Relaxed structures: WMoS2Se2

In WMoS2Se2, one Mo atom in 4 was replaced by Sc, Fe or Re. All runs used one cell of 24 atoms, in which the atoms and the lattice relaxed.

Sc substituting for Mo in WMoS2Se2 (P3m1), 1 in 4, spin-polarized, relaxed in PBE+D3(BJ) (VASP):
{"group": "P3m1", "cell": {"a": 6.521, "c": 12.339}, "sites": [["Mo", "3d", 0.0092, 0.5046, 0.761], ["S", "1a", 0, 0, 0.116], ["S", "1c", "2/3", "1/3", 0.8792], ["S", "3d", 0.0005, 0.5002, 0.1156], ["S", "3d", 0.1735, 0.347, 0.8867], ["Sc", "1a", 0, 0, 0.766], ["Se", "1a", 0, 0, 0.3773], ["Se", "1c", "2/3", "1/3", 0.6261], ["Se", "3d", 0.17, 0.3399, 0.6194], ["Se", "3d", 0.5002, 0.0003, 0.3773], ["W", "1c", "2/3", "1/3", 0.2385], ["W", "3d", 0.1667, 0.3335, 0.239]]}

Fe substituting for Mo in WMoS2Se2 (P3m1), 1 in 4, spin-polarized, relaxed in PBE+D3(BJ) (VASP):
{"group": "P3m1", "cell": {"a": 6.426, "c": 12.388}, "sites": [["Fe", "1a", 0, 0, 0.759], ["Mo", "3d", 0.5013, 0.0027, 0.7621], ["S", "1a", 0, 0, 0.1157], ["S", "1c", "2/3", "1/3", 0.8864], ["S", "3d", 0.0007, 0.5004, 0.1152], ["S", "3d", 0.1595, 0.319, 0.8779], ["Se", "1a", 0, 0, 0.3788], ["Se", "1c", "2/3", "1/3", 0.6234], ["Se", "3d", 0.1643, 0.3286, 0.6252], ["Se", "3d", 0.5001, 0.0002, 0.3788], ["W", "1c", "2/3", "1/3", 0.2393], ["W", "3d", 0.1667, 0.3334, 0.2399]]}

Re substituting for Mo in WMoS2Se2 (P3m1), 1 in 4, relaxed in PBE+D3(BJ) (VASP):
{"group": "P3m1", "cell": {"a": 6.399, "c": 12.427}, "sites": [["Mo", "3d", 0.5012, 0.0024, 0.7602], ["Re", "1a", 0, 0, 0.7606], ["S", "1a", 0, 0, 0.1158], ["S", "1c", "2/3", "1/3", 0.8848], ["S", "3d", 0.0001, 0.5, 0.1157], ["S", "3d", 0.1653, 0.3307, 0.8832], ["Se", "1a", 0, 0, 0.3795], ["Se", "1c", "2/3", "1/3", 0.6201], ["Se", "3d", 0.167, 0.3341, 0.6206], ["Se", "3d", 0.5, 0.0001, 0.3796], ["W", "1c", "2/3", "1/3", 0.2401], ["W", "3d", 0.1667, 0.3333, 0.2403]]}
